RuPd3Ni2Si3 (Amm2)

The starting structure is that of PdNiSi (P-62m), with 1/3 of the Ni replaced by Ru in one ordered arrangement.

Structure relaxed by r2SCAN in our DFT code. Relaxed separately: the hybrid HSE06 (our DFT code), PBEsol (our DFT code) and the machine-learned potential PET-OMat-S.

Computing times, on virtual CPUs of a shared AMD EPYC server
Method | k-points | One run
r2SCAN (our DFT code) | 8×6×6 | 87 s on 1 CPU
PBEsol (our DFT code) | 8×6×6 | 55 s on 1 CPU
LAK (VASP) | 8×6×6 | not given
HSE06 (our DFT code) | 8×6×6 | 1.9 min on 6 CPUs
PET-OMat-S | n/a | under 1 s on 1 CPU
One run is the wall time to compute the 9-atom cell from scratch, at fixed geometry with those k-points, plus any analysis of its bands, orbitals and charges, which differs between methods.

The properties listed below are for a state with no moment on Ni. HSE06 tends to make a metal's bands too wide and its moments too large, so a GGA is often nearer to measurement. The density of states is a broadened average over interpolated bands, and can be 20% or more from the value at the Fermi level itself.

Formation energy (eV/atom): r2SCAN gives −0.549, HSE06 gives −0.674, PBEsol gives −0.615, PET-OMat-S gives −0.570
Volume per atom (Å³): r2SCAN gives 12.98, HSE06 gives 12.86, PBEsol gives 12.81, PET-OMat-S gives 13.24
Bulk modulus (GPa): r2SCAN gives 202, HSE06 gives 208, PBEsol gives 213, PET-OMat-S gives 187
Density of states at E_F (states/eV per atom): r2SCAN gives 0.46, HSE06 gives 0.33, PBEsol gives 0.49
Shear modulus (GPa): r2SCAN gives 61, HSE06 gives 58, PBEsol gives 62, PET-OMat-S gives 62
Debye temperature from elasticity (K): r2SCAN gives 373, HSE06 gives 365, PBEsol gives 376, PET-OMat-S gives 378
Highest phonon at Γ (cm⁻¹): HSE06 gives 402, PBEsol gives 413, PET-OMat-S gives 391

It has no band gap in r2SCAN. It has none in HSE06 either.

At 0 K, PBEsol finds no imaginary vibration at the zone centre.

Orthorhombic, Amm2 (No. 38), with a = 3.604 Å, b = 10.437 Å, c = 6.214 Å
Si 4d (0, 0.1676, 0.499), 2b (1/2, 0, 0.996)
Ni 4d (0, 0.1273, 0.128)
Ru 2a (0, 0, 0.745)
Pd 4e (1/2, 0.2878, 0.312), 2b (1/2, 0, 0.382)